Relaxed structures: Ni4GeSi3

Shear strain was applied to Ni4GeSi3 between [11-20] and [0001]. The strain is the decrease of the right angle between them, in hundredths of a radian. Indices refer to the conventional cell of the ordered crystal (R3). On the cubic axes of the simpler crystal in which Si and Ge aren't told apart, [0001] is of the type <111> and [11-20] is of the type <110>. Only the atoms relaxed in the strained cells.

Ni4GeSi3 (R3), +1.2% shear strain between [11-20] and [0001], relaxed in PBEsol (VASP):
8
Lattice="3.1973 2.6523 1.8368 0.0158 2.6332 -3.6736 -3.1657 2.6141 1.8368" pbc="T T T"
Ni -0.664 3.053 -1.445
Si 1.006 4.857 -1.246
Si -1.547 4.855 -0.225
Ge 0.008 1.204 -0.006
Ni 0.033 6.687 0.008
Ni 1.606 3.042 0.139
Ni -0.882 3.046 1.3
Si 0.63 4.854 1.475

Ni4GeSi3 (R3), +2.4% shear strain between [11-20] and [0001], relaxed in PBEsol (VASP):
8
Lattice="3.2131 2.6714 1.8368 0.0316 2.6332 -3.6736 -3.1499 2.595 1.8368" pbc="T T T"
Ni -0.651 3.06 -1.451
Si 1.033 4.859 -1.238
Si -1.52 4.856 -0.228
Ge 0.016 1.204 -0.014
Ni 0.066 6.686 0.017
Ni 1.626 3.036 0.144
Ni -0.856 3.047 1.293
Si 0.666 4.852 1.477

Ni4GeSi3 (R3), +3.6% shear strain between [11-20] and [0001], relaxed in PBEsol (VASP):
8
Lattice="3.2289 2.6904 1.8368 0.0474 2.6332 -3.6736 -3.1341 2.5759 1.8368" pbc="T T T"
Ni -0.638 3.07 -1.458
Si 1.059 4.861 -1.23
Si -1.494 4.856 -0.231
Ge 0.024 1.203 -0.022
Ni 0.098 6.683 0.028
Ni 1.646 3.028 0.15
Ni -0.829 3.047 1.285
Si 0.703 4.85 1.479
